C10H10AuN2Se8 (P-1)

This crystal was derived from C10H10AuN2S8 (P-1) by replacing S by Se.

Method
Our DFT code relaxed the cell in r2SCAN+D3(BJ), with our DFT code's soft PAW datasets, plane waves to 500 eV, Gaussian smearing of 0.02 eV. That geometry also served for G0W0@r2SCAN (VASP).

Computing times, on virtual CPUs of a shared AMD EPYC server
Method | k-points | One run
r2SCAN+D3(BJ) (our DFT code) | 3×3×1 | 92 s on 4 CPUs
r2SCAN+D3(BJ) (VASP) | 3×3×1 | not given
r2SCAN (VASP) | 3×3×1 | not given
TASK (VASP) | 3×3×1 | not given
B3PW91 (VASP) | 2×2×1 | not given
HSE06+D3(BJ) (our DFT code) | 2×2×1 | 86 s on 4 CPUs
G0W0@r2SCAN (VASP) | 2×2×1 | not given
One run is the wall time to compute the 62-atom cell from scratch, at fixed geometry with those k-points, plus any analysis of its bands, orbitals and charges, which differs between methods. Semilocal runs correct the energies, forces and stresses of HSE06+D3(BJ) (our DFT code) for a coarse k-mesh, and a single run's time leaves them out.

The G0W0@r2SCAN gap is rough, as its basis and k-mesh aren't fully converged. The formation energy's elemental references include diamond-cubic C.

Properties
Band gap (eV): r2SCAN+D3(BJ) gives 0.12, G0W0@r2SCAN gives 0.59
Formation energy (eV/atom): r2SCAN+D3(BJ) gives 0.098
Volume per atom (Å³): r2SCAN+D3(BJ) gives 14.83

The r2SCAN+D3(BJ) gap is so narrow that the bands may be crossed or inverted. The machine-learned potential PET-OMAD-S+D3(BJ) disagrees on the volume per atom, giving 13.20 Å³.

Stability
At 0 K, rVV10 in our DFT code finds no imaginary vibration at the zone centre, though the machine-learned potential PET-OMAD-S+D3(BJ) finds it unstable against strain. In r2SCAN+D3(BJ) it is unstable against its elements.

Structure
The crystal is triclinic (P-1). Its primitive cell in POSCAR format:
C10H10AuN2Se8
1.0
7.8189 0.064 0.0505
3.3943 7.4782 -0.0167
0.9021 -0.1095 15.7935
H C N Se Au
20 20 4 16 2
Direct
0.625 0.498 0.3646
0.375 0.502 0.6354
0.8737 0.3736 0.3488
0.1263 0.6264 0.6512
0.8875 0.2827 0.5023
0.1125 0.7173 0.4977
0.737 0.2156 0.4473
0.263 0.7844 0.5527
0.6408 0.4029 0.5169
0.3592 0.5971 0.4831
0.5857 0.9862 0.7299
0.4143 0.0138 0.2701
0.8355 0.8664 0.7238
0.1645 0.1336 0.2762
0.8537 0.9442 0.5723
0.1463 0.0558 0.4277
0.7311 0.1401 0.6346
0.2689 0.8599 0.3654
0.6041 0.0566 0.5732
0.3959 0.9434 0.4268
0.7522 0.8518 0.1683
0.2478 0.1482 0.8317
0.7901 0.9569 0.225
0.2099 0.0431 0.775
0.7848 0.7602 0.322
0.2152 0.2398 0.678
0.7586 0.4472 0.3953
0.2414 0.5528 0.6047
0.7562 0.3311 0.4702
0.2438 0.6689 0.5298
0.7637 0.4884 0.9132
0.2363 0.5116 0.0868
0.7284 0.3805 0.8572
0.2716 0.6195 0.1428
0.715 0.5838 0.7605
0.285 0.4162 0.2395
0.7092 0.9101 0.688
0.2908 0.0899 0.312
0.7252 0.0178 0.6119
0.2748 0.9822 0.3881
0.8079 0.906 0.3077
0.1921 0.094 0.6923
0.7033 0.4328 0.7748
0.2967 0.5672 0.2252
0.7109 0.8961 0.0546
0.2891 0.1039 0.9454
0.8179 0.1661 0.1923
0.1821 0.8339 0.8077
0.7296 0.6596 0.2249
0.2704 0.3404 0.7751
0.7988 0.6575 0.4296
0.2012 0.3425 0.5704
0.7045 0.1705 0.8906
0.2955 0.8295 0.1094
0.812 0.4431 0.0262
0.188 0.5569 0.9738
0.7642 0.6902 0.8573
0.2358 0.3098 0.1427
0.6851 0.6915 0.6539
0.3149 0.3085 0.3461
0.7609 0.1701 0.0413
0.2391 0.8299 0.9587